Relaxed structures from a DFT study of B on N's site in Si3N4 (P63/m)

They can include metastable forms and reference structures, such as a clean host or a free molecule. Learned potentials proposed many of the starting structures, and made any amorphous part.

A periodic cell (BN95Si72, charge +1, atomic moments summing to 0.6 μB), relaxed in r2SCAN:
168
Lattice="0 13.1731 0 11.4083 6.5866 0 -3.8028 6.5866 -11.6244" pbc="T T T"
Si 7.436 15.676 -10.964
N -2.387 8.426 -10.886
N 1.047 10.978 -10.886
N 3.796 10.977 -10.9
Si 5.387 11.64 -10.893
Si -2.089 11.762 -10.92
Si 2.429 12.025 -10.892
N 5.159 13.352 -10.887
N -2.343 13.452 -10.884
N 1.372 15.136 -10.892
Si -0.203 15.851 -10.887
N -2.786 17.607 -10.895
N 0.009 17.56 -10.887
N 4.78 17.614 -10.894
Si 1.595 18.237 -10.889
Si -1.367 18.6 -10.889
Si 6.133 18.709 -10.948
N 1.428 19.96 -10.894
N 5.183 21.787 -10.888
Si 3.583 22.443 -10.893
N -1.37 11.215 -9.461
Si 5.177 14.32 -9.452
N 6.607 15.317 -9.477
N 6.19 19.577 -9.46
N -1.369 6.35 -9.418
Si -1.562 8.063 -9.426
N 0.011 8.772 -9.439
N 2.789 8.76 -9.44
Si 0.224 10.482 -9.444
N 6.231 11.211 -9.441
N 2.387 12.969 -9.44
Si -2.411 14.372 -9.419
Si 2.212 14.691 -9.439
N -1.007 15.375 -9.422
N 3.805 15.371 -9.445
Si 4.001 17.083 -9.43
N 2.42 17.785 -9.429
Si 1.396 20.908 -9.439
Si 6.018 21.314 -9.445
N 7.611 21.978 -9.44
Si 7.818 23.695 -9.44
N 7.605 17.565 -8.109
Si -1.37 5.416 -7.965
N -2.42 8.54 -7.994
Si 3.596 9.263 -7.989
N 1.012 10.998 -7.992
N 3.801 10.98 -7.991
Si -2.213 11.666 -8.007
Si 5.392 11.66 -7.99
Si 2.418 12.018 -7.99
N -2.386 13.39 -7.989
N 5.211 13.384 -7.992
N 1.382 15.14 -7.982
Si -0.195 15.85 -7.968
Si 7.407 15.835 -8.027
N 4.816 17.591 -7.988
Si 1.595 18.243 -7.971
Si 6.218 18.607 -8.014
N 1.421 19.965 -7.982
N 5.183 21.736 -7.988
N 8.624 24.177 -7.982
N 0.012 17.56 -7.942
N -1.387 11.2 -6.554
N 6.595 15.361 -6.563
N 6.204 19.548 -6.554
N -1.396 6.371 -6.514
Si 1.387 7.746 -6.534
Si -1.588 8.096 -6.535
N 0 8.779 -6.534
N 2.788 8.764 -6.536
Si 0.203 10.497 -6.541
Si 7.811 10.502 -6.535
N 6.229 11.207 -6.539
N 2.393 12.966 -6.537
Si 5.191 14.336 -6.545
Si 2.218 14.689 -6.532
N -1.01 15.357 -6.515
N 3.807 15.373 -6.534
Si 4.008 17.089 -6.53
N 2.421 17.789 -6.512
Si 8.995 20.922 -6.53
Si 6.019 21.277 -6.54
N 7.611 21.956 -6.535
Si 1.59 5.075 -5.059
Si -1.388 5.426 -5.061
N 1.411 6.794 -5.076
N 5.179 8.553 -5.089
Si 3.596 9.261 -5.085
N 1.013 11.001 -5.09
N 3.804 10.977 -5.084
N 8.622 10.996 -5.079
Si 5.394 11.657 -5.088
Si 2.421 12.016 -5.088
N 5.219 13.383 -5.092
N 1.381 15.143 -5.076
N 8.98 15.129 -5.085
Si -0.201 15.841 -5.06
Si 7.4 15.846 -5.102
N 4.806 17.595 -5.076
N 7.604 17.565 -5.113
Si 9.196 18.244 -5.096
Si 6.218 18.604 -5.094
N 9.027 19.971 -5.083
N 0 4.389 -4.971
N -1.012 2.185 -3.599
N 2.399 4.607 -3.589
N 6.192 6.381 -3.643
Si 1.382 7.75 -3.631
Si 6.013 8.103 -3.636
N 0.002 8.783 -3.631
N 2.787 8.759 -3.629
N 7.606 8.782 -3.632
Si 0.209 10.504 -3.637
Si 7.809 10.494 -3.634
N 6.233 11.204 -3.634
N 2.398 12.966 -3.634
N 10.013 12.957 -3.601
Si 5.189 14.327 -3.638
Si 2.22 14.686 -3.63
Si 9.819 14.703 -3.63
N 3.804 15.368 -3.628
N 6.585 15.351 -3.65
Si 4.012 17.081 -3.622
N 10.03 17.786 -3.646
Si 8.977 20.91 -3.628
Si 6.23 5.44 -2.188
N 1.384 6.805 -2.161
N 5.176 8.549 -2.182
Si 3.6 9.263 -2.182
N 1.017 11.01 -2.186
N 3.811 10.973 -2.189
N 8.624 10.974 -2.17
Si 5.397 11.652 -2.182
Si 2.432 12.008 -2.188
N 5.227 13.376 -2.185
N 1.403 15.15 -2.161
N 8.982 15.21 -2.205
Si 7.38 15.859 -2.196
N 4.844 17.571 -2.187
N 7.594 17.564 -2.188
Si 9.186 18.221 -2.195
N 8.951 19.932 -2.205
Si -0.211 2.573 -2.126
Si 1.642 5.107 -2.125
Si 9.948 12.067 -2.13
N -0.019 4.38 -1.705
N 10.395 8.538 -0.753
N 9.841 13.078 -0.756
Si 4.081 3.886 -0.723
N 2.542 4.686 -0.726
N 6.186 6.377 -0.728
Si 8.925 7.668 -0.735
Si 1.377 7.795 -0.723
Si 5.998 8.099 -0.724
N -0.005 8.818 -0.727
N 2.788 8.784 -0.726
N 7.594 8.768 -0.724
Si 0.211 10.535 -0.727
Si 7.793 10.478 -0.722
N 6.223 11.194 -0.725
N 2.433 12.943 -0.733
Si 5.21 14.313 -0.727
Si 2.257 14.655 -0.719
Si 9.792 14.79 -0.738
N 6.6 15.345 -0.732
N 3.83 15.358 -0.726
N 10.027 17.802 -0.732
B 11.384 10.921 -0.023

A periodic cell (BN47Si36, charge +2, net moment 2 μB), relaxed in HSE06:
84
Lattice="3.8028 -6.5866 5.8122 -7.6055 0 5.8122 -3.8028 -6.5866 -5.8122" pbc="T T T"
N -2.794 -8.779 -2.161
N -6.185 -6.386 -2.174
N -2.422 -4.574 -2.196
Si -1.467 -7.702 -2.131
N -1.029 -11.146 -0.735
Si -3.643 -9.286 -0.726
N -5.207 -8.569 -0.713
N -8.988 -6.809 -0.714
N -1.533 -6.707 -0.734
Si -6.196 -5.444 -0.725
Si -1.607 -4.971 -0.724
N -4.811 -4.4 -0.739
N -1.386 -1.967 -0.739
Si -0.205 -10.725 0.702
N -2.863 -8.749 0.738
Si -6.019 -8.101 0.746
Si -8.986 -7.748 0.744
Si -1.58 -7.632 0.703
N -6.173 -6.382 0.735
N -2.428 -4.576 0.739
Si -4.023 -3.898 0.727
N -3.803 -2.193 0.703
Si -2.214 -1.534 0.727
N -7.604 -8.781 0.831
Si -2.449 -12.04 2.186
Si -5.397 -11.669 2.177
N -3.813 -10.986 2.187
N -1.024 -11.017 2.163
Si -3.619 -9.284 2.209
N -5.215 -8.573 2.221
N -8.98 -6.817 2.22
N -1.424 -6.776 2.163
Si -6.208 -5.427 2.179
Si 1.375 -5.394 2.209
Si -9.162 -5.079 2.209
Si -1.597 -5.03 2.186
N -7.591 -4.396 2.187
N -4.818 -4.405 2.183
N -0.002 -4.376 2.187
Si -7.361 -2.688 2.186
Si 0.199 -2.663 2.179
N -1.379 -1.97 2.183
N 0.001 -8.781 3.511
Si -0.215 -10.493 3.613
N -2.751 -8.788 3.616
Si 1.591 -8.111 3.614
Si -1.375 -7.74 3.613
N 1.371 -6.395 3.615
N -2.437 -4.621 3.638
Si -4.011 -3.902 3.634
N -6.587 -2.164 3.638
N -3.801 -2.194 3.639
Si -2.217 -1.523 3.635
Si -5.177 -1.159 3.636
N -6.209 -11.203 3.651
Si -7.805 -10.591 3.681
Si -5.936 -8.049 3.681
N -6.204 -6.361 3.653
N -7.605 -8.78 4.103
Si -5.347 -11.683 5.087
N -3.777 -10.989 5.095
Si -3.5 -9.294 5.089
N -5.042 -8.493 5.077
N -1.405 -6.803 5.072
Si 1.307 -5.493 5.088
Si -6.22 -5.374 5.088
Si -1.616 -5.082 5.089
N -7.607 -4.363 5.095
N -4.817 -4.378 5.097
N -0.022 -4.406 5.095
Si -7.395 -2.644 5.089
B -7.605 -8.781 5.683
Si -5.818 -7.989 6.514
Si -1.366 -7.736 6.538
N -2.441 -4.632 6.548
N -6.595 -2.154 6.549
N -6.202 -11.276 6.551
N -2.749 -8.78 6.552
N 1.377 -6.401 6.551
N -6.144 -6.319 6.551
Si -4.008 -3.907 6.557
N -5.156 -8.551 7.976
N -1.407 -6.796 7.997
N -4.815 -4.368 8.034

A periodic cell (BN47Si36, charge +1, net moment 1 μB), relaxed in HSE06:
84
Lattice="3.8028 -6.5866 5.8122 -7.6055 0 5.8122 -3.8028 -6.5866 -5.8122" pbc="T T T"
N -2.794 -8.774 -2.169
N -6.188 -6.385 -2.187
N -2.415 -4.554 -2.22
Si -1.45 -7.705 -2.12
N -1.018 -11.217 -0.755
N -1.562 -6.681 -0.756
N -4.805 -4.406 -0.758
N -1.393 -1.961 -0.751
Si -3.625 -9.276 -0.723
N -5.204 -8.571 -0.721
N -8.968 -6.825 -0.734
Si -6.196 -5.441 -0.738
Si -1.617 -4.97 -0.744
B -0.029 -8.842 -0.034
Si -0.163 -10.677 0.654
N -2.847 -8.72 0.73
Si -6.017 -8.104 0.74
Si -8.981 -7.749 0.737
Si -1.48 -7.641 0.672
N -6.172 -6.383 0.724
N -2.424 -4.555 0.727
Si -4.024 -3.901 0.711
N -3.811 -2.195 0.691
Si -2.222 -1.535 0.718
N -7.602 -8.787 0.811
N -1.005 -11.037 2.132
Si -2.43 -12.032 2.166
Si -5.387 -11.661 2.174
N -3.802 -10.978 2.175
Si -3.611 -9.269 2.189
N -5.223 -8.575 2.22
N -8.958 -6.836 2.22
N -1.427 -6.763 2.153
Si -6.211 -5.43 2.172
Si 1.378 -5.392 2.199
Si -9.163 -5.1 2.193
Si -1.594 -5.031 2.171
N -7.591 -4.398 2.179
N -4.815 -4.413 2.172
N 0 -4.368 2.177
Si -7.377 -2.687 2.172
Si 0.203 -2.657 2.174
N -1.379 -1.965 2.174
N -0.013 -8.784 3.504
N -6.202 -11.204 3.645
Si -0.217 -10.501 3.578
N -2.763 -8.775 3.612
Si 1.577 -8.116 3.599
Si -1.382 -7.73 3.594
N -6.205 -6.366 3.645
N 1.343 -6.406 3.595
N -2.429 -4.614 3.63
Si -4.007 -3.906 3.622
N -6.592 -2.162 3.624
N -3.799 -2.199 3.618
Si -2.215 -1.52 3.627
Si -5.175 -1.165 3.618
Si -7.809 -10.593 3.693
Si -5.969 -8.067 3.687
N -7.622 -8.796 4.113
Si -5.346 -11.697 5.085
N -3.776 -10.988 5.082
Si -3.523 -9.287 5.08
N -5.066 -8.492 5.082
N -1.413 -6.8 5.061
Si 1.317 -5.503 5.073
Si -6.224 -5.373 5.08
Si -1.605 -5.075 5.08
N -7.61 -4.357 5.083
N -4.815 -4.376 5.085
N -0.012 -4.402 5.087
Si -7.401 -2.641 5.078
N -6.188 -11.356 6.545
N -2.757 -8.778 6.541
Si -5.882 -7.991 6.51
Si -1.373 -7.735 6.526
N 1.354 -6.41 6.542
N -6.133 -6.301 6.543
N -2.435 -4.631 6.54
N -6.597 -2.148 6.537
Si -4.005 -3.913 6.551
N -5.168 -8.547 7.963
N -1.409 -6.794 7.984
N -4.809 -4.369 8.028

A periodic cell (BN47Si36), relaxed in HSE06:
84
Lattice="3.8028 -6.5866 5.8122 -7.6055 0 5.8122 -3.8028 -6.5866 -5.8122" pbc="T T T"
N -2.795 -8.783 -2.163
N -6.191 -6.383 -2.189
N -2.411 -4.553 -2.215
Si -1.441 -7.714 -2.106
N -1.016 -11.207 -0.754
N -1.591 -6.69 -0.753
N -4.8 -4.412 -0.756
N -1.385 -1.954 -0.757
Si -3.642 -9.28 -0.718
N -5.225 -8.58 -0.733
N -8.973 -6.823 -0.731
Si -6.198 -5.44 -0.738
Si -1.616 -4.99 -0.741
B 0 -8.783 0.064
Si -0.185 -10.615 0.659
N -2.922 -8.709 0.734
Si -6.018 -8.104 0.741
Si -8.987 -7.747 0.743
Si -1.494 -7.705 0.661
N -6.169 -6.383 0.725
N -2.417 -4.55 0.729
Si -4.017 -3.904 0.711
N -3.802 -2.196 0.688
Si -2.215 -1.529 0.71
N -7.605 -8.782 0.801
N -1.01 -11.034 2.143
N -1.444 -6.78 2.144
Si -2.431 -12.025 2.163
Si -5.396 -11.663 2.179
N -3.813 -10.984 2.176
Si -3.628 -9.268 2.188
N -5.24 -8.582 2.223
N -8.964 -6.835 2.226
Si -6.213 -5.43 2.177
Si 1.396 -5.397 2.188
Si -9.173 -5.096 2.189
Si -1.59 -5.055 2.165
N -7.594 -4.399 2.176
N -4.812 -4.416 2.17
N 0.002 -4.379 2.177
Si -7.384 -2.681 2.163
Si 0.204 -2.668 2.178
N -1.375 -1.962 2.169
N 0 -8.783 3.507
N -6.206 -11.201 3.649
Si -0.213 -10.499 3.579
N -2.736 -8.807 3.596
Si 1.594 -8.11 3.579
Si -1.379 -7.739 3.58
N -6.208 -6.362 3.647
N 1.349 -6.4 3.595
N -2.43 -4.619 3.625
Si -4.005 -3.906 3.619
N -6.588 -2.172 3.624
N -3.803 -2.196 3.604
Si -2.221 -1.517 3.619
Si -5.182 -1.165 3.62
Si -7.809 -10.565 3.705
Si -5.96 -8.069 3.704
N -7.605 -8.782 4.13
Si -5.353 -11.689 5.094
N -3.775 -10.988 5.084
Si -3.512 -9.279 5.07
N -4.998 -8.453 5.057
N -1.419 -6.81 5.057
Si 1.328 -5.493 5.07
Si -6.213 -5.38 5.093
Si -1.61 -5.086 5.076
N -7.609 -4.364 5.084
N -4.814 -4.36 5.08
N -0.02 -4.41 5.084
Si -7.401 -2.65 5.076
N -6.207 -11.35 6.546
N -2.731 -8.803 6.54
Si -5.925 -8.028 6.471
Si -1.371 -7.742 6.524
N 1.349 -6.407 6.539
N -6.078 -6.288 6.545
N -2.44 -4.639 6.538
N -6.598 -2.154 6.538
Si -4.007 -3.91 6.554
N -5.149 -8.534 7.955
N -1.417 -6.797 7.983
N -4.809 -4.346 8.037

A periodic cell (BN47Si36, charge -1, net moment 1 μB), relaxed in HSE06:
84
Lattice="3.8028 -6.5866 5.8122 -7.6055 0 5.8122 -3.8028 -6.5866 -5.8122" pbc="T T T"
N -2.792 -8.767 -2.165
N -6.237 -6.401 -2.169
N -2.405 -4.56 -2.203
N -1.011 -11.123 -0.745
Si -3.628 -9.264 -0.723
N -5.215 -8.572 -0.737
N -8.982 -6.816 -0.736
N -1.522 -6.733 -0.744
Si -6.217 -5.443 -0.727
Si -1.601 -5.024 -0.737
N -4.806 -4.431 -0.739
N -1.363 -1.946 -0.739
Si -0.196 -10.617 0.729
N -7.605 -8.781 0.735
B 0.001 -8.781 0.734
N -2.923 -8.701 0.726
Si -6.015 -8.111 0.737
Si -8.979 -7.74 0.737
Si -1.491 -7.692 0.729
N -6.18 -6.386 0.731
N -2.415 -4.553 0.724
Si -4.017 -3.906 0.714
N -3.802 -2.195 0.707
Si -2.212 -1.525 0.714
Si -2.449 -12.047 2.184
Si -5.405 -11.656 2.185
N -1.008 -11.129 2.2
N -3.815 -10.986 2.18
Si -3.621 -9.265 2.182
N -5.21 -8.569 2.206
N -8.986 -6.814 2.206
N -1.529 -6.734 2.201
Si -6.215 -5.438 2.184
Si 1.393 -5.402 2.181
Si -9.177 -5.089 2.182
Si -1.603 -5.027 2.184
N -7.59 -4.397 2.18
N -4.81 -4.421 2.173
N -0.001 -4.374 2.18
Si -7.355 -2.683 2.184
Si 0.214 -2.663 2.185
N -1.37 -1.954 2.173
N -6.221 -11.207 3.647
Si -0.215 -10.505 3.6
N -2.747 -8.808 3.609
N 0.001 -8.781 3.606
Si 1.602 -8.106 3.6
Si -1.384 -7.732 3.601
N -6.195 -6.369 3.646
N 1.352 -6.389 3.608
N -2.424 -4.569 3.644
Si -4.013 -3.897 3.625
N -6.548 -2.2 3.644
N -3.802 -2.195 3.592
Si -2.222 -1.526 3.625
Si -5.171 -1.161 3.625
Si -7.813 -10.504 3.671
N -7.605 -8.781 3.697
Si -6.009 -8.099 3.671
Si -8.993 -7.74 3.672
Si -5.372 -11.683 5.089
N -3.789 -10.986 5.088
Si -3.55 -9.272 5.075
N -5.07 -8.487 5.067
N -1.434 -6.794 5.074
Si 1.351 -5.46 5.074
Si -6.208 -5.397 5.088
Si -1.605 -5.066 5.085
N -7.604 -4.374 5.088
N -4.815 -4.369 5.075
N -0.014 -4.397 5.088
Si -7.387 -2.662 5.085
N -6.212 -11.352 6.538
N -2.736 -8.803 6.536
Si -5.916 -8.034 6.541
Si -1.373 -7.739 6.527
N 1.351 -6.4 6.535
N -6.073 -6.289 6.537
N -2.44 -4.625 6.544
Si -4.017 -3.906 6.549
N -6.588 -2.159 6.544
N -5.067 -8.481 8.012
N -1.424 -6.795 7.986
N -4.815 -4.374 8.018

A periodic cell (BN47Si36, charge -2), relaxed in HSE06:
84
Lattice="3.8028 -6.5866 5.8122 -7.6055 0 5.8122 -3.8028 -6.5866 -5.8122" pbc="T T T"
N -2.787 -8.77 -2.164
N -6.248 -6.406 -2.166
N -2.403 -4.545 -2.207
N -1.013 -11.14 -0.745
Si -3.619 -9.262 -0.719
N -5.21 -8.571 -0.736
N -8.984 -6.813 -0.736
N -1.537 -6.723 -0.744
Si -6.217 -5.444 -0.727
Si -1.606 -5.023 -0.741
N -4.803 -4.443 -0.74
N -1.355 -1.938 -0.74
Si -0.193 -10.56 0.729
N -7.605 -8.781 0.712
B 0.001 -8.781 0.742
N -2.92 -8.702 0.725
Si -6.013 -8.116 0.74
Si -8.977 -7.735 0.741
Si -1.444 -7.723 0.729
N -6.185 -6.389 0.733
N -2.413 -4.539 0.723
Si -4.019 -3.904 0.711
N -3.801 -2.194 0.736
Si -2.212 -1.528 0.711
Si -2.448 -12.049 2.183
Si -5.406 -11.652 2.188
N -1.007 -11.15 2.199
N -3.816 -10.987 2.18
Si -3.612 -9.262 2.178
N -5.201 -8.566 2.207
N -8.993 -6.808 2.208
N -1.549 -6.724 2.2
Si -6.218 -5.442 2.187
Si 1.391 -5.412 2.177
Si -9.185 -5.082 2.177
Si -1.606 -5.027 2.183
N -7.589 -4.397 2.18
N -4.808 -4.428 2.174
N -0.002 -4.373 2.18
Si -7.352 -2.681 2.183
Si 0.219 -2.664 2.188
N -1.365 -1.949 2.174
N -6.222 -11.202 3.648
Si -0.219 -10.494 3.589
N -7.604 -8.781 3.589
N -2.734 -8.818 3.605
Si 1.593 -8.115 3.588
Si -1.373 -7.735 3.589
N -6.199 -6.372 3.646
N 1.337 -6.395 3.604
N -2.423 -4.557 3.647
Si -4.016 -3.896 3.626
N -6.537 -2.208 3.647
N -3.802 -2.194 3.592
Si -2.221 -1.529 3.627
Si -5.169 -1.159 3.627
Si -7.819 -10.494 3.681
N 0 -8.782 3.716
Si -6.014 -8.109 3.68
Si -8.982 -7.74 3.681
Si -5.379 -11.676 5.093
N -3.788 -10.987 5.087
Si -3.547 -9.27 5.07
N -5.054 -8.478 5.067
N -1.446 -6.791 5.073
Si 1.352 -5.465 5.07
Si -6.211 -5.406 5.092
Si -1.606 -5.065 5.086
N -7.603 -4.373 5.087
N -4.817 -4.372 5.075
N -0.015 -4.398 5.087
Si -7.386 -2.661 5.086
N -6.214 -11.35 6.537
N -2.724 -8.813 6.534
Si -5.966 -8.059 6.541
Si -1.371 -7.738 6.524
N 1.337 -6.406 6.534
N -6.074 -6.291 6.536
N -2.441 -4.62 6.546
N -6.583 -2.161 6.546
Si -4.022 -3.906 6.552
N -5.049 -8.469 8.011
N -1.431 -6.793 7.987
N -4.817 -4.383 8.019

A periodic cell (BN47Si36, charge +2, net moment 2 μB), relaxed in DD-RSH-CAM:
84
Lattice="3.8028 -6.5866 5.8122 -7.6055 0 5.8122 -3.8028 -6.5866 -5.8122" pbc="T T T"
N -2.803 -8.779 -2.16
N -6.186 -6.382 -2.174
N -2.417 -4.577 -2.197
Si -1.475 -7.705 -2.131
N -1.025 -11.146 -0.736
Si -3.652 -9.286 -0.727
N -5.213 -8.565 -0.713
N -8.988 -6.816 -0.714
N -1.534 -6.711 -0.735
Si -6.192 -5.44 -0.725
Si -1.604 -4.976 -0.725
N -4.806 -4.398 -0.739
N -1.39 -1.963 -0.739
Si -0.2 -10.748 0.704
N -2.873 -8.75 0.737
Si -6.022 -8.095 0.747
Si -8.989 -7.753 0.744
Si -1.603 -7.625 0.704
N -6.172 -6.376 0.736
N -2.423 -4.578 0.737
Si -4.016 -3.898 0.727
N -3.803 -2.193 0.703
Si -2.218 -1.529 0.727
N -7.604 -8.781 0.828
Si -2.447 -12.037 2.186
Si -5.395 -11.675 2.177
N -3.814 -10.987 2.187
N -1.018 -11.021 2.166
Si -3.625 -9.285 2.209
N -5.219 -8.569 2.222
N -8.983 -6.823 2.221
N -1.43 -6.779 2.166
Si -6.203 -5.421 2.179
Si 1.378 -5.388 2.209
Si -9.159 -5.084 2.21
Si -1.595 -5.032 2.186
N -7.59 -4.397 2.188
N -4.813 -4.403 2.183
N -0.002 -4.375 2.188
Si -7.364 -2.688 2.186
Si 0.192 -2.662 2.178
N -1.384 -1.966 2.183
N 0.001 -8.78 3.514
Si -0.208 -10.494 3.614
N -2.756 -8.791 3.616
Si 1.589 -8.105 3.615
Si -1.38 -7.745 3.613
N 1.372 -6.39 3.615
N -2.433 -4.623 3.639
Si -4.005 -3.902 3.634
N -6.59 -2.167 3.638
N -3.802 -2.194 3.638
Si -2.22 -1.518 3.635
Si -5.18 -1.165 3.635
N -6.204 -11.21 3.651
Si -7.798 -10.597 3.682
Si -5.935 -8.041 3.682
N -6.2 -6.354 3.653
N -7.605 -8.78 4.096
Si -5.342 -11.69 5.087
N -3.776 -10.99 5.095
Si -3.505 -9.294 5.088
N -5.044 -8.489 5.077
N -1.406 -6.808 5.072
Si 1.31 -5.488 5.088
Si -6.215 -5.366 5.088
Si -1.615 -5.087 5.089
N -7.607 -4.362 5.095
N -4.811 -4.374 5.097
N -0.023 -4.406 5.094
Si -7.4 -2.643 5.088
B -7.605 -8.781 5.674
Si -5.801 -7.973 6.516
Si -1.369 -7.741 6.538
N -2.437 -4.635 6.548
N -6.6 -2.156 6.549
N -6.195 -11.285 6.551
N -2.753 -8.783 6.551
N 1.376 -6.396 6.55
N -6.14 -6.31 6.551
Si -4.001 -3.907 6.558
N -5.156 -8.544 7.979
N -1.407 -6.802 7.996
N -4.809 -4.367 8.035

A periodic cell (BN47Si36, charge +1, net moment 1 μB), relaxed in DD-RSH-CAM:
84
Lattice="3.8028 -6.5866 5.8122 -7.6055 0 5.8122 -3.8028 -6.5866 -5.8122" pbc="T T T"
N -2.802 -8.774 -2.168
N -6.188 -6.381 -2.186
N -2.411 -4.558 -2.22
Si -1.457 -7.708 -2.12
N -1.015 -11.216 -0.757
N -1.563 -6.685 -0.758
N -4.801 -4.404 -0.757
N -1.396 -1.958 -0.75
Si -3.634 -9.276 -0.723
N -5.209 -8.567 -0.721
N -8.97 -6.832 -0.734
Si -6.193 -5.437 -0.738
Si -1.614 -4.975 -0.745
B -0.029 -8.847 -0.037
Si -0.158 -10.695 0.655
N -2.856 -8.723 0.729
Si -6.02 -8.099 0.74
Si -8.985 -7.754 0.737
Si -1.497 -7.636 0.672
N -6.172 -6.378 0.724
N -2.42 -4.558 0.726
Si -4.018 -3.901 0.711
N -3.811 -2.195 0.692
Si -2.225 -1.529 0.718
N -7.602 -8.786 0.81
N -1 -11.04 2.135
Si -2.428 -12.03 2.166
Si -5.385 -11.667 2.173
N -3.802 -10.979 2.175
Si -3.617 -9.269 2.188
N -5.227 -8.57 2.221
N -8.961 -6.841 2.22
N -1.431 -6.766 2.155
Si -6.206 -5.425 2.172
Si 1.381 -5.386 2.2
Si -9.16 -5.105 2.193
Si -1.593 -5.034 2.17
N -7.59 -4.398 2.179
N -4.81 -4.41 2.172
N -0.001 -4.368 2.178
Si -7.38 -2.687 2.172
Si 0.196 -2.657 2.174
N -1.384 -1.962 2.174
N -0.013 -8.784 3.506
N -6.198 -11.211 3.645
Si -0.211 -10.502 3.579
N -2.768 -8.777 3.611
Si 1.575 -8.11 3.6
Si -1.386 -7.736 3.594
N -6.202 -6.359 3.646
N 1.344 -6.4 3.595
N -2.426 -4.617 3.63
Si -4.001 -3.905 3.622
N -6.596 -2.165 3.624
N -3.799 -2.198 3.618
Si -2.218 -1.516 3.627
Si -5.178 -1.169 3.618
Si -7.803 -10.597 3.694
Si -5.969 -8.059 3.688
N -7.622 -8.796 4.109
Si -5.342 -11.704 5.085
N -3.775 -10.989 5.082
Si -3.528 -9.287 5.079
N -5.068 -8.489 5.08
N -1.414 -6.805 5.062
Si 1.319 -5.498 5.072
Si -6.219 -5.366 5.08
Si -1.603 -5.081 5.079
N -7.61 -4.356 5.082
N -4.809 -4.373 5.085
N -0.014 -4.402 5.086
Si -7.406 -2.64 5.077
N -6.181 -11.361 6.545
N -2.761 -8.781 6.539
Si -5.866 -7.975 6.511
Si -1.376 -7.74 6.525
N 1.355 -6.405 6.541
N -6.13 -6.291 6.543
N -2.43 -4.634 6.54
N -6.602 -2.151 6.537
Si -3.998 -3.912 6.552
N -5.168 -8.541 7.966
N -1.41 -6.8 7.983
N -4.803 -4.368 8.029

A periodic cell (BN47Si36), relaxed in DD-RSH-CAM:
84
Lattice="3.8028 -6.5866 5.8122 -7.6055 0 5.8122 -3.8028 -6.5866 -5.8122" pbc="T T T"
N -2.802 -8.781 -2.162
N -6.192 -6.38 -2.188
N -2.411 -4.557 -2.219
Si -1.444 -7.718 -2.106
N -1.013 -11.205 -0.754
N -1.591 -6.694 -0.755
N -4.799 -4.409 -0.755
N -1.387 -1.954 -0.755
Si -3.649 -9.281 -0.719
N -5.228 -8.574 -0.731
N -8.974 -6.828 -0.731
Si -6.196 -5.436 -0.737
Si -1.616 -4.994 -0.745
B 0 -8.783 0.06
Si -0.18 -10.628 0.661
N -2.93 -8.714 0.733
Si -6.021 -8.099 0.742
Si -8.99 -7.753 0.741
Si -1.507 -7.703 0.661
N -6.17 -6.377 0.727
N -2.417 -4.555 0.725
Si -4.014 -3.902 0.711
N -3.803 -2.195 0.691
Si -2.218 -1.527 0.711
N -7.605 -8.782 0.799
N -1.007 -11.039 2.145
N -1.45 -6.782 2.145
Si -2.431 -12.024 2.165
Si -5.394 -11.669 2.179
N -3.814 -10.985 2.177
Si -3.635 -9.269 2.188
N -5.244 -8.575 2.225
N -8.966 -6.842 2.224
Si -6.209 -5.426 2.179
Si 1.398 -5.391 2.188
Si -9.168 -5.102 2.188
Si -1.59 -5.056 2.163
N -7.592 -4.399 2.177
N -4.808 -4.412 2.171
N 0.001 -4.378 2.177
Si -7.386 -2.682 2.164
Si 0.199 -2.667 2.179
N -1.379 -1.96 2.171
N 0.001 -8.782 3.51
N -6.205 -11.211 3.649
Si -0.21 -10.498 3.58
N -2.741 -8.806 3.594
Si 1.593 -8.108 3.58
Si -1.381 -7.743 3.58
N -6.2 -6.356 3.65
N 1.352 -6.397 3.593
N -2.426 -4.62 3.623
Si -3.999 -3.904 3.621
N -6.589 -2.175 3.624
N -3.802 -2.195 3.605
Si -2.223 -1.514 3.621
Si -5.183 -1.169 3.621
Si -7.804 -10.566 3.707
Si -5.961 -8.064 3.707
N -7.606 -8.782 4.116
Si -5.349 -11.694 5.093
N -3.774 -10.987 5.083
Si -3.516 -9.277 5.068
N -5.001 -8.45 5.059
N -1.418 -6.812 5.056
Si 1.331 -5.491 5.068
Si -6.211 -5.373 5.093
Si -1.608 -5.088 5.075
N -7.611 -4.364 5.083
N -4.81 -4.359 5.08
N -0.02 -4.412 5.083
Si -7.404 -2.65 5.075
N -6.199 -11.354 6.546
N -2.737 -8.802 6.539
Si -5.917 -8.017 6.474
Si -1.373 -7.745 6.522
N 1.353 -6.403 6.539
N -6.079 -6.279 6.545
N -2.435 -4.64 6.539
N -6.603 -2.158 6.539
Si -4.001 -3.909 6.553
N -5.147 -8.528 7.957
N -1.416 -6.803 7.983
N -4.801 -4.345 8.036
